Crystal record: CsKMgSe2 (I-4m2)

This crystal was derived from CsNaMgSe2 (I-4m2) by replacing Na by K.

VASP relaxed the cell in HSE06, with PBE PAW potentials (Mg, K_sv, Se, Cs_sv), a 520 eV cutoff, Gaussian smearing of 0.02 eV, 25% exact exchange screened at 0.2 1/Å, and energies, forces and stresses corrected to twice the k-points along each axis by r2SCAN's change. A copy was also relaxed with r2SCAN (VASP) and the machine-learned potential PET-OMAD-S.

Computing times, on virtual CPUs of a shared Intel Xeon server
Method | k-points | One run
HSE06 (VASP) | 3×3×3 | 4.3 min on 1 CPU
r2SCAN (VASP) | 6×6×6 | 2.3 min on 1 CPU
r2SCAN+rVV10 (VASP) | 6×6×6 | 4.3 min on 1 CPU
HSE12 (VASP) | 3×3×3 | 2.3 min on 1 CPU
HSE06+BSE (VASP) | 6×6×6 | 39 min on 16 CPUs
PET-OMAD-S | n/a | under 1 s on 1 CPU
One run is the wall time to compute the 5-atom cell from scratch, at fixed geometry with those k-points, plus any analysis of its bands, orbitals and charges, which differs between methods. Semilocal runs correct the energies, forces and stresses of HSE06 (VASP) for a coarse k-mesh, and a single run's time leaves them out. The time of a method with +BSE in its name includes its semilocal bands and screening, but not the run whose gap it borrows.

A machine-learned potential finds that this structure, once disturbed, distorts and gains at least 226 meV per atom. Optical values are for the mean permittivity over polarisations, from direct transitions, broadened by 0.1 eV or more, and lack excitons, local fields and phonons. They have a k-mesh of their own (12×12×12), which can leave them a few per cent off. For HSE06 they come from its own bands, often on a coarser mesh. The onset of absorption is not the band gap. In tests on known crystals, it was typically 23% too low in PBEsol and 8% too low in r2SCAN, but 9% too high with the hybrid HSE06. The HSE06 k-mesh is coarse, which can put its gap about 0.1 eV off.

data_CsKMgSe2
_symmetry_space_group_name_H-M 'I-4m2'
_symmetry_Int_Tables_number 119
_cell_length_a 4.852
_cell_length_b 4.852
_cell_length_c 15.173
_cell_angle_alpha 90
_cell_angle_beta 90
_cell_angle_gamma 90
loop_
_atom_site_label
_atom_site_fract_x
_atom_site_fract_y
_atom_site_fract_z
K1 0 0.5 0.25
Mg1 0.5 0 0.25
Se1 0 0 0.3538
Cs1 0 0 0

Band gap (eV): HSE06 gives 2.40, r2SCAN gives 2.04
Formation energy (eV/atom): HSE06 gives −1.059, r2SCAN gives −1.147, PET-OMAD-S gives −0.968
Volume per atom (Å³): HSE06 gives 35.72, r2SCAN gives 35.32, PET-OMAD-S gives 33.78
Onset of strong absorption (10 per μm), in eV: HSE06 gives 3.50, r2SCAN gives 3.17

In HSE06 the gap is indirect; the conduction edge is mainly Mg s, Se s and Se p.

At 0 K, PBEsol in the program VASP finds a vibration that is very soft or unstable, though local-orbital LDA in the program SIESTA finds no imaginary vibration at the zone centre.